Relaxed structures: W2Ta2S3Se5

In W2Ta2S3Se5, a fraction x of the Se atoms was replaced by Te. Every composition used one cell of 12 atoms with 5 of these sites, and the atoms and the lattice relaxed.

W2Ta2S3Se5 (P3m1), relaxed in rVV10:
{"group": "P3m1", "cell": {"a": 3.37, "c": 25.682}, "sites": [["S", "1a", 0, 0, 0.3138], ["S", "1a", 0, 0, 0.4333], ["S", "1b", "1/3", "2/3", 0.0638], ["Se", "1a", 0, 0, 0.8123], ["Se", "1a", 0, 0, 0.9438], ["Se", "1b", "1/3", "2/3", 0.1923], ["Se", "1b", "1/3", "2/3", 0.5541], ["Se", "1b", "1/3", "2/3", 0.6893], ["Ta", "1a", 0, 0, 0.1239], ["Ta", "1a", 0, 0, 0.6218], ["W", "1b", "1/3", "2/3", 0.3736], ["W", "1b", "1/3", "2/3", 0.878]]}
